Relaxed structures: SiO2

Biaxial strain was applied to SiO2 in the (010) plane. Positive strain is tensile. The atoms and the rest of the lattice relaxed, so that the only stress is the imposed one.

SiO2 (P212121), relaxed in r2SCAN (VASP):
{"group": "P2_12_12_1", "cell": {"a": 6.934, "b": 7.056, "c": 7.057}, "sites": [["O", "4a", 0.0692, 0.6845, 0.6725], ["O", "4a", 0.0703, 0.1842, 0.1733], ["O", "4a", 0.1795, 0.922, 0.9351], ["O", "4a", 0.181, 0.4239, 0.4336], ["Si", "4a", 0.0001, 0.5517, 0.4994], ["Si", "4a", 0.2493, 0.7496, 0.8017]]}

SiO2 (P212121), -1% biaxial strain in the (010) plane, relaxed in r2SCAN (VASP):
{"group": "P2_12_12_1", "cell": {"a": 6.86, "b": 6.983, "c": 7.05}, "sites": [["O", "4a", 0.0658, 0.1893, 0.1749], ["O", "4a", 0.0665, 0.689, 0.6757], ["O", "4a", 0.1835, 0.4255, 0.4386], ["O", "4a", 0.1846, 0.9268, 0.9376], ["Si", "4a", 0.0001, 0.0559, 0.9996], ["Si", "4a", 0.2495, 0.2498, 0.3049]]}

SiO2 (P212121), -1% biaxial strain in the (010) plane, relaxed in PBEsol (VASP):
{"group": "P2_12_12_1", "cell": {"a": 6.968, "b": 7.065, "c": 7.123}, "sites": [["O", "4a", 0.0688, 0.1847, 0.1711], ["O", "4a", 0.0705, 0.6837, 0.6731], ["O", "4a", 0.179, 0.4212, 0.4346], ["O", "4a", 0.1819, 0.9244, 0.9321], ["Si", "4a", 0.0003, 0.051, 0.9989], ["Si", "4a", 0.2488, 0.2495, 0.3001]]}

SiO2 (P212121), +1% biaxial strain in the (010) plane, relaxed in r2SCAN (VASP):
{"group": "P2_12_12_1", "cell": {"a": 6.999, "b": 7.067, "c": 7.124}, "sites": [["O", "4a", 0.0721, 0.6798, 0.171], ["O", "4a", 0.0743, 0.1816, 0.6688], ["O", "4a", 0.1764, 0.4214, 0.9295], ["O", "4a", 0.1774, 0.9197, 0.4304], ["Si", "4a", 0.0008, 0.0486, 0.4997], ["Si", "4a", 0.2497, 0.7491, 0.2979]]}

SiO2 (P212121), +1% biaxial strain in the (010) plane, relaxed in PBEsol (VASP):
{"group": "P2_12_12_1", "cell": {"a": 7.109, "b": 7.149, "c": 7.208}, "sites": [["O", "4a", 0.0758, 0.6736, 0.1677], ["O", "4a", 0.0792, 0.1763, 0.6643], ["O", "4a", 0.1718, 0.418, 0.9234], ["O", "4a", 0.1734, 0.9152, 0.4252], ["Si", "4a", 0.0012, 0.0432, 0.4996], ["Si", "4a", 0.2496, 0.7487, 0.2925]]}

SiO2 (P212121), +2% biaxial strain in the (010) plane, relaxed in r2SCAN (VASP):
{"group": "P2_12_12_1", "cell": {"a": 7.068, "b": 7.084, "c": 7.194}, "sites": [["O", "4a", 0.0763, 0.6754, 0.1675], ["O", "4a", 0.0782, 0.1772, 0.6653], ["O", "4a", 0.1723, 0.4182, 0.9245], ["O", "4a", 0.1736, 0.9169, 0.4252], ["Si", "4a", 0.0008, 0.0449, 0.4996], ["Si", "4a", 0.2499, 0.7493, 0.2936]]}

SiO2 (P212121), +2% biaxial strain in the (010) plane, relaxed in PBEsol (VASP):
{"group": "P2_12_12_1", "cell": {"a": 7.159, "b": 7.179, "c": 7.279}, "sites": [["O", "4a", 0.0781, 0.8329, 0.9106], ["O", "4a", 0.0809, 0.6694, 0.5859], ["O", "4a", 0.1628, 0.0804, 0.1695], ["O", "4a", 0.1642, 0.4173, 0.3313], ["Si", "4a", 0.001, 0.5, 0.4618], ["Si", "4a", 0.2106, 0.7511, 0.7494]]}

SiO2 (P212121), +2% biaxial strain in the (010) plane, other dimensions held, relaxed in r2SCAN (VASP):
{"group": "P2_12_12_1", "cell": {"a": 7.055, "b": 7.068, "c": 7.194}, "sites": [["O", "4a", 0.0717, 0.8276, 0.9157], ["O", "4a", 0.0735, 0.6742, 0.582], ["O", "4a", 0.1678, 0.0758, 0.1759], ["O", "4a", 0.1689, 0.4229, 0.3248], ["Si", "4a", 0.0007, 0.5001, 0.4559], ["Si", "4a", 0.2042, 0.7508, 0.7496]]}

SiO2 (P212121), +2% biaxial strain in the (010) plane, other dimensions held, relaxed in PBEsol (VASP):
{"group": "P2_12_12_1", "cell": {"a": 7.136, "b": 7.179, "c": 7.279}, "sites": [["O", "4a", 0.0772, 0.8324, 0.9111], ["O", "4a", 0.0799, 0.67, 0.5855], ["O", "4a", 0.1635, 0.0799, 0.1702], ["O", "4a", 0.1649, 0.4179, 0.3306], ["Si", "4a", 0.001, 0.5, 0.4613], ["Si", "4a", 0.2098, 0.7511, 0.7494]]}
